Relaxed structures: AuBi2Sb

Films of AuBi2Sb were cut with (10-10) or (11-20) faces. Each has the bulk's composition, and bare surfaces. Indices refer to the conventional cell of the ordered crystal (R-3m). The in-plane lattice was held at the bulk's, and all atoms relaxed.

AuBi2Sb (R-3m), relaxed in PBEsol:
{"group": "R-3m", "cell": {"a": 4.297, "c": 20.803}, "sites": [["Au", "3a", 0, 0, 0], ["Bi", "6c", 0, 0, 0.2598], ["Sb", "3b", 0, 0, 0.5]]}

The (10-10) surface of AuBi2Sb (R-3m), 11.2 Å film, relaxed in r2SCAN:
36
Lattice="4.3349 0 0 0 21.011 0 0 0 22.9249" pbc="T T F"
Sb 2.167 17.584 6.343
Bi 2.167 12.715 6.351
Bi 2.167 1.544 6.695
Au 2.167 7.125 6.703
Au 0 14.064 7.471
Bi 0 8.769 7.602
Bi 0 19.031 7.816
Sb 0 3.182 7.878
Sb 2.167 10.77 8.521
Bi 2.167 15.538 8.483
Bi 2.167 5.555 9.024
Au 2.167 20.973 8.992
Au 0 7.171 9.926
Bi 0 12.61 10.256
Bi 0 1.476 10.446
Sb 0 17.476 10.448
Bi 2.167 19.432 11.355
Sb 2.167 3.502 11.462
Au 2.167 14.007 11.462
Bi 2.167 8.583 11.57
Bi 0 5.528 12.479
Sb 0 10.539 12.477
Bi 0 15.404 12.669
Au 0 20.844 12.999
Bi 2.167 1.449 13.901
Au 2.167 7.042 13.933
Bi 2.167 12.476 14.442
Sb 2.167 17.245 14.404
Sb 0 3.822 15.047
Bi 0 8.983 15.109
Bi 0 19.246 15.323
Au 0 13.95 15.454
Bi 2.167 5.46 16.23
Au 2.167 20.889 16.222
Sb 2.167 10.43 16.582
Bi 2.167 15.299 16.574

The (10-10) surface of AuBi2Sb (R-3m), 11.2 Å film, relaxed in PBEsol:
36
Lattice="4.297 0 0 0 20.8066 0 0 0 22.9249" pbc="T T F"
Bi 2.148 12.596 6.447
Sb 2.148 17.488 6.487
Au 2.148 7.059 6.7
Bi 2.148 1.553 6.815
Bi 0 8.694 7.512
Au 0 13.987 7.55
Sb 0 3.173 8.043
Bi 0 18.961 7.96
Sb 2.148 10.648 8.612
Bi 2.148 15.481 8.664
Bi 2.148 5.52 9.024
Au 2.148 20.77 9.095
Au 0 7.19 9.878
Bi 0 12.522 10.174
Sb 0 17.225 10.471
Bi 0 1.386 10.568
Sb 2.148 3.468 11.462
Bi 2.148 8.529 11.468
Au 2.148 13.871 11.462
Bi 2.148 19.213 11.457
Bi 0 5.549 12.357
Sb 0 10.518 12.454
Bi 0 15.22 12.751
Au 0 20.552 13.047
Au 2.148 6.972 13.83
Bi 2.148 1.415 13.901
Bi 2.148 12.262 14.261
Sb 2.148 17.094 14.313
Sb 0 3.763 14.882
Bi 0 8.781 14.964
Au 0 13.755 15.375
Bi 0 19.048 15.413
Bi 2.148 5.382 16.11
Au 2.148 20.683 16.224
Sb 2.148 10.254 16.438
Bi 2.148 15.146 16.477

The (11-20) surface of AuBi2Sb (R-3m), 10.7 Å film, relaxed in r2SCAN:
20
Lattice="7.4374 0.0032 0 -2.5296 7.0692 0 0 0 21.5952" pbc="T T F"
Sb 3.719 0.002 6.3
Bi 1.004 1.795 6.55
Bi 3.903 5.278 6.55
Au -1.265 3.535 6.565
Au 0 0 8.515
Bi 4.981 1.659 8.455
Sb 2.454 3.536 8.462
Bi -0.073 5.414 8.455
Sb 3.719 0.002 10.798
Bi 0.838 1.488 10.798
Au -1.265 3.535 10.798
Bi 4.07 5.584 10.798
Au 0 0 13.08
Bi 4.981 1.659 13.14
Sb 2.454 3.536 13.134
Bi -0.073 5.414 13.14
Bi 1.004 1.795 15.045
Au -1.265 3.535 15.03
Bi 3.903 5.278 15.045
Sb 3.719 0.002 15.296

The (11-20) surface of AuBi2Sb (R-3m), 10.7 Å film, relaxed in PBEsol:
20
Lattice="7.3659 0.0008 0 -2.5075 7.0075 0 0 0 21.5952" pbc="T T F"
Sb 3.683 0 6.377
Bi 1.016 1.793 6.647
Au -1.254 3.504 6.597
Bi 3.843 5.216 6.647
Bi 4.97 1.672 8.519
Bi -0.111 5.337 8.519
Au 0 0 8.566
Sb 2.429 3.504 8.611
Sb 3.683 0 10.798
Bi 0.877 1.525 10.798
Au -1.254 3.504 10.798
Bi 3.981 5.484 10.798
Au 0 0 13.029
Sb 2.429 3.504 12.984
Bi 4.97 1.672 13.076
Bi -0.111 5.337 13.076
Bi 1.016 1.793 14.948
Bi 3.843 5.216 14.948
Au -1.254 3.504 14.998
Sb 3.683 0 15.218
